La2FePdGe4 (Amm2)

The starting structure is a calculated one from the Open Quantum Materials Database.

Method
r2SCAN: meta-GGA DFT (VASP), gave the structure
PBEsol: plane-wave DFT (VASP), relaxed for itself
LAK: meta-GGA DFT (VASP), at the r2SCAN geometry
SOGGA: plane-wave DFT (VASP), at the r2SCAN geometry

Computing times, on virtual CPUs of a shared Intel Xeon server
Method | k-points | One run
r2SCAN (VASP) | 9×8×8 | not given
r2SCAN (GPAW) | 9×8×8 | 2.3 h on 8 CPUs
PBEsol (VASP) | 9×8×8 | not given
SOGGA (VASP) | 9×8×8 | not given
LAK (VASP) | 9×8×8 | not given
One run is the wall time to compute the 8-atom cell from scratch, at fixed geometry with those k-points, plus any analysis of its bands, orbitals and charges, which differs between methods.

r2SCAN tends to overstate a metal's moments. SOGGA is a GGA for solids, which keeps the gradient expansion to second order. The density of states is a broadened average over interpolated bands, and can be 20% or more from the value at the Fermi level itself. The spins were started parallel.

Structure
The crystal is orthorhombic (Amm2). Its primitive cell in POSCAR format:
La2FePdGe4
1.0
-4.3338 0 0
0 4.4526 0
0 -2.2263 -8.5849
Fe Ge Pd La
1 4 1 2
Direct
0 0.7908 0.5815
0 0.3508 0.7016
0 0.6514 0.3027
0.5 0.5702 0.1403
0.5 0.8545 0.7091
0.5 0.4265 0.853
0 0.0012 0.0024
0.5 0.2132 0.4264

Properties
Property | r2SCAN | PBEsol | LAK | SOGGA
Formation energy (eV/atom) | −0.719 | −0.741 | n/a | n/a
Spin moment per atom (μB) | 0.30 | 0.11 | 0.32 | 0.20
Volume per atom (Å³) | 20.71 | 19.73 | n/a | n/a
Density of states within 0.4 eV of E_F (states/eV per atom) | 0.50 | 0.71 | 0.55 | 0.74

It has no band gap in r2SCAN.

Stability
In r2SCAN an antiparallel order lies 61 meV per Fe atom lower.